Relaxed structures: La2Cu3AuAs4

In La2Cu3AuAs4, one As atom in 12 (site 3 of 3) was replaced by P or Sb. All runs used one cell of 30 atoms, in which the atoms and the lattice relaxed.

La2Cu3AuAs4 (C222), relaxed in PBEsol:
{"group": "C222", "cell": {"a": 6.189, "b": 6.221, "c": 9.687}, "sites": [["As", "2c", 0, 0.5, 0.5], ["As", "2d", 0, 0, 0.5], ["As", "4k", 0.25, 0.25, 0.1437], ["Au", "2b", 0, 0.5, 0], ["Cu", "2a", 0, 0, 0], ["Cu", "4k", 0.25, 0.25, 0.3862], ["La", "4k", 0.25, 0.25, 0.7417]]}

P substituting for As (site 3 of 3) in La2Cu3AuAs4 (C222), 1 in 12, relaxed in PBEsol:
30
Lattice="-4.3664 4.3612 0 0 0 9.6589 4.406 8.7622 0" pbc="T T T"
Cu 0.026 8.749 0.001
As -2.177 4.368 1.378
As -2.156 8.735 1.386
As 2.209 8.763 1.386
La 0.007 2.187 2.542
La 0.007 6.55 2.46
La 0.046 10.948 2.46
Cu -2.177 4.368 3.731
Cu 2.201 4.378 3.731
Cu 2.218 8.759 3.731
As -2.184 2.181 4.844
As 0.013 4.379 4.84
As -2.169 6.555 4.844
As 2.21 6.568 4.828
As 0.026 8.749 4.828
As 0.04 13.119 4.84
Cu 0.007 2.187 5.992
Cu 0.024 6.568 5.958
Cu 0.029 10.93 5.958
La -2.177 4.368 7.172
La 2.194 4.379 7.171
La 2.225 8.758 7.171
P 0.007 2.187 8.225
As -0.019 6.527 8.317
As 0.072 10.971 8.317
Cu 0 0.142 9.603
Au -2.042 2.177 9.617
Cu 0.013 4.232 9.603
Au -2.311 6.559 9.617
Au 2.21 6.568 9.646

P substituting for As (site 3 of 3) in La2Cu3AuAs4 (C222), 1 in 12, relaxed in r2SCAN:
30
Lattice="-4.4148 4.406 0 0 0 9.7352 4.4858 8.8832 0" pbc="T T T"
Cu 0.047 8.859 0.005
As -2.196 4.418 1.398
As -2.161 8.84 1.405
As 2.256 8.878 1.405
La 0.022 6.63 2.487
La 0.073 11.089 2.487
La 0.012 2.215 2.587
Cu -2.196 4.418 3.777
Cu -2.172 8.845 3.776
Cu 2.266 8.874 3.776
As 0.025 4.436 4.879
As -2.18 6.633 4.883
As 2.255 6.656 4.866
As 0.047 8.859 4.867
As 2.275 11.086 4.883
As 0.07 13.283 4.879
Cu 0.012 2.215 6.023
Cu 0.041 6.652 5.994
Cu 0.054 11.067 5.994
La -2.196 4.418 7.216
La 2.237 4.442 7.216
La 2.273 8.87 7.216
P 0.012 2.215 8.274
As -0.007 6.608 8.38
As 0.102 11.111 8.38
Cu 0.006 0.169 9.672
Au -2.044 2.195 9.694
Cu 0.017 4.26 9.672
Au -2.347 6.641 9.694
Au 2.255 6.656 9.716

P substituting for As (site 3 of 3) in La2Cu3AuAs4 (C222), 1 in 12, relaxed in HSE06:
30
Lattice="-4.3854 4.3813 0 0 0 9.8553 4.4679 8.8453 0" pbc="T T T"
Cu 0.055 8.818 0.001
As -2.179 4.395 1.421
As -2.147 8.793 1.425
As 2.257 8.842 1.425
La 0.029 6.603 2.538
La 0.081 11.032 2.538
La 0.014 2.204 2.611
Cu -2.179 4.395 3.796
Cu 2.232 4.419 3.793
Cu 2.263 8.835 3.793
As 0 0 4.939
As -2.191 2.191 4.943
As 0.027 4.409 4.939
As -2.167 6.6 4.943
As 2.248 6.627 4.924
As 0.055 8.818 4.927
Cu 0.014 2.204 6.132
Cu 0.047 6.62 6.086
Cu 0.063 11.015 6.086
La -2.179 4.395 7.295
La 2.222 4.419 7.291
La 2.273 8.835 7.291
P 0.014 2.204 8.396
As 0.01 6.584 8.465
As 0.1 11.051 8.465
Cu 0.006 0.12 9.806
Au -2.063 2.188 9.809
Cu 0.021 4.289 9.806
Au -2.295 6.602 9.809
Au 2.248 6.627 9.848

Sb substituting for As (site 3 of 3) in La2Cu3AuAs4 (C222), 1 in 12, relaxed in PBEsol:
30
Lattice="-4.4082 4.395 0 0 0 9.7266 4.4381 8.8201 0" pbc="T T T"
Cu 0.029 4.599 0.04
Au -1.992 6.588 0.042
Au 2.224 6.613 0.028
Cu 0.02 8.81 0.004
Au 2.032 11.032 0.042
Cu 0.011 13.021 0.04
As -2.199 4.4 1.424
As -2.186 8.807 1.405
As 2.226 8.813 1.405
La 0.005 2.203 2.438
La 0.037 6.619 2.562
La 0.002 11.001 2.562
Cu -2.199 4.4 3.767
Cu -2.183 8.808 3.761
Cu 2.223 8.812 3.761
As -0.005 0.014 4.846
As -2.195 2.196 4.846
As 0.015 4.391 4.846
As -2.203 6.604 4.846
As 2.224 6.613 4.866
As 0.02 8.81 4.863
Cu 0.005 2.203 5.936
Cu 0.003 6.591 5.924
Cu 0.037 11.029 5.924
La -2.199 4.4 7.17
La -2.159 8.824 7.191
La 2.199 8.797 7.191
As 0.078 6.663 8.263
As -0.038 10.957 8.263
Sb 0.005 2.203 8.463

Sb substituting for As (site 3 of 3) in La2Cu3AuAs4 (C222), 1 in 12, relaxed in r2SCAN:
30
Lattice="-4.4568 4.4404 0 0 0 9.8209 4.5041 8.9284 0" pbc="T T T"
Cu 0.042 4.668 0.031
Au -1.993 6.647 0.041
Au 2.26 6.692 0.043
Au 2.056 11.178 0.041
Cu 0.021 13.158 0.031
As -2.2 8.903 1.426
As 2.263 8.922 1.426
As -2.221 4.448 1.455
La 0.008 2.228 2.463
La 0.048 6.697 2.603
La 0.016 11.128 2.603
Cu -2.221 4.448 3.82
Cu -2.2 8.906 3.809
Cu 2.263 8.919 3.809
As -0.006 0.015 4.893
As -2.219 2.218 4.894
As 0.022 4.441 4.893
As -2.222 6.679 4.894
As 2.26 6.692 4.912
As 0.032 8.913 4.91
Cu 0.008 2.228 5.984
Cu 0.011 6.666 5.969
Cu 0.052 11.159 5.969
La -2.221 4.448 7.22
La -2.173 8.924 7.249
La 2.236 8.901 7.249
As 0.091 6.743 8.334
As -0.028 11.082 8.334
Sb 0.008 2.228 8.545
Cu 0.032 8.913 9.819

Sb substituting for As (site 3 of 3) in La2Cu3AuAs4 (C222), 1 in 12, relaxed in HSE06:
30
Lattice="-4.4245 4.4136 0 0 0 9.9423 4.4912 8.8943 0" pbc="T T T"
Cu 0.046 4.613 0.035
Au -2.006 6.631 0.048
Au 2.257 6.665 0.018
Cu 0.044 8.872 0.005
Au 2.095 11.113 0.048
Cu 0.043 13.131 0.035
As -2.201 4.425 1.466
As -2.171 8.87 1.452
As 2.26 8.874 1.452
La 0.011 2.218 2.521
La 0.053 6.664 2.641
La 0.036 11.08 2.641
Cu -2.201 4.425 3.832
Cu -2.172 8.864 3.83
Cu 2.261 8.88 3.83
As -0.006 0.01 4.952
As -2.208 2.205 4.952
As 0.028 4.426 4.952
As -2.194 6.644 4.952
As 2.257 6.665 4.977
As 0.044 8.872 4.974
Cu 0.011 2.218 6.073
Cu 0.02 6.635 6.08
Cu 0.069 11.109 6.08
La -2.201 4.425 7.294
La -2.142 8.884 7.327
La 2.231 8.86 7.327
As 0.083 6.702 8.448
As 0.006 11.042 8.448
Sb 0.011 2.218 8.617
